Relaxed structures: MnZn3

In MnZn3, every Zn atom was replaced by Li, Cd, Pt or Hg. Each began in the structure of MnZn3, and the atoms and the lattice relaxed within its symmetry.

MnZn3 (P4/mmm), spin-polarized, relaxed in PBE (VASP):
{"group": "P4/mmm", "cell": {"a": 3.902, "c": 3.664}, "sites": [["Mn", "1a", 0, 0, 0], ["Zn", "1c", 0.5, 0.5, 0], ["Zn", "2e", 0, 0.5, 0.5]]}

MnCd3 (P4/mmm), spin-polarized, relaxed in PBE (VASP):
{"group": "P4/mmm", "cell": {"a": 4.438, "c": 4.033}, "sites": [["Cd", "1c", 0.5, 0.5, 0], ["Cd", "2e", 0, 0.5, 0.5], ["Mn", "1a", 0, 0, 0]]}

MnPt3 (P4/mmm), spin-polarized, not the ground state, relaxed in PBE (VASP):
{"group": "P4/mmm", "cell": {"a": 3.923, "c": 3.933}, "sites": [["Mn", "1a", 0, 0, 0], ["Pt", "1c", 0.5, 0.5, 0], ["Pt", "2e", 0, 0.5, 0.5]]}

MnHg3 (P4/mmm), spin-polarized, unstable to distortion according to a learned potential, relaxed in PBE (VASP):
{"group": "P4/mmm", "cell": {"a": 4.518, "c": 4.195}, "sites": [["Hg", "1c", 0.5, 0.5, 0], ["Hg", "2e", 0, 0.5, 0.5], ["Mn", "1a", 0, 0, 0]]}

MnPt3 (P4/mmm), held on the lattice of MnZn3, spin-polarized, relaxed in PBE (VASP):
{"group": "P4/mmm", "cell": {"a": 3.902, "c": 3.663}, "sites": [["Mn", "1a", 0, 0, 0], ["Pt", "1c", 0.5, 0.5, 0], ["Pt", "2e", 0, 0.5, 0.5]]}
